Relaxed structures: Au3Ag

Films of Au3Ag with (100) faces were cut to different thicknesses. Each has the bulk's composition, and bare surfaces. The in-plane lattice was held at the bulk's, and all atoms relaxed.

The (100) surface of Au3Ag (I4/mmm), 4.1 Å film, relaxed in r2SCAN:
8
Lattice="8.2654 0 0 0 4.1107 0 0 0 15.0353" pbc="T T F"
Ag 4.133 2.055 6.373
Au 1.944 0 6.556
Au 6.321 0 6.556
Au 0 2.055 6.619
Au 4.133 0 8.416
Au 2.189 2.055 8.479
Au 6.077 2.055 8.479
Ag 0 0 8.663

The (100) surface of Au3Ag (I4/mmm), 4.1 Å film, relaxed in PBEsol:
8
Lattice="8.1553 0 0 0 4.0707 0 0 0 15.0353" pbc="T T F"
Ag 4.078 2.035 6.399
Au 1.934 0 6.557
Au 6.221 0 6.557
Au 0 2.035 6.618
Au 4.078 0 8.417
Au 2.143 2.035 8.478
Au 6.012 2.035 8.478
Ag 0 0 8.637

The (100) surface of Au3Ag (I4/mmm), 6.1 Å film, relaxed in r2SCAN:
12
Lattice="8.2654 0 0 0 4.1107 0 0 0 17.0705" pbc="T T F"
Au 2.006 0 6.542
Au 6.259 0 6.542
Au 0 2.055 6.481
Ag 4.133 2.055 6.495
Ag 0 0 8.535
Au 4.133 0 8.535
Au 2.094 2.055 8.535
Au 6.172 2.055 8.535
Au 2.006 0 10.529
Au 6.259 0 10.529
Au 0 2.055 10.59
Ag 4.133 2.055 10.576

The (100) surface of Au3Ag (I4/mmm), 6.1 Å film, relaxed in PBEsol:
12
Lattice="8.1553 0 0 0 4.0707 0 0 0 17.0705" pbc="T T F"
Au 0 2.035 6.502
Ag 4.078 2.035 6.515
Au 1.989 0 6.555
Au 6.166 0 6.555
Ag 0 0 8.535
Au 4.078 0 8.535
Au 2.056 2.035 8.535
Au 6.099 2.035 8.535
Au 1.989 0 10.515
Au 6.166 0 10.515
Au 0 2.035 10.569
Ag 4.078 2.035 10.555

The (100) surface of Au3Ag (I4/mmm), 8.1 Å film, relaxed in r2SCAN:
16
Lattice="8.2654 0 0 0 4.1107 0 0 0 19.1058" pbc="T T F"
Au 1.995 0 6.54
Au 6.27 0 6.54
Au 0 2.055 6.48
Ag 4.133 2.055 6.466
Au 4.133 0 8.479
Au 2.076 2.055 8.528
Au 6.189 2.055 8.528
Ag 0 0 8.575
Ag 4.133 2.055 10.531
Au 2.056 0 10.578
Au 6.209 0 10.578
Au 0 2.055 10.627
Ag 0 0 12.639
Au 4.133 0 12.625
Au 2.138 2.055 12.566
Au 6.128 2.055 12.566

The (100) surface of Au3Ag (I4/mmm), 8.1 Å film, relaxed in PBEsol:
16
Lattice="8.1553 0 0 0 4.0707 0 0 0 19.1058" pbc="T T F"
Au 0 2.035 6.517
Ag 4.078 2.035 6.5
Au 1.98 0 6.564
Au 6.175 0 6.564
Au 4.078 0 8.494
Au 2.043 2.035 8.537
Au 6.113 2.035 8.537
Ag 0 0 8.578
Ag 4.078 2.035 10.528
Au 2.035 0 10.569
Au 6.12 0 10.569
Au 0 2.035 10.612
Au 2.098 2.035 12.542
Au 6.058 2.035 12.542
Ag 0 0 12.606
Au 4.078 0 12.589
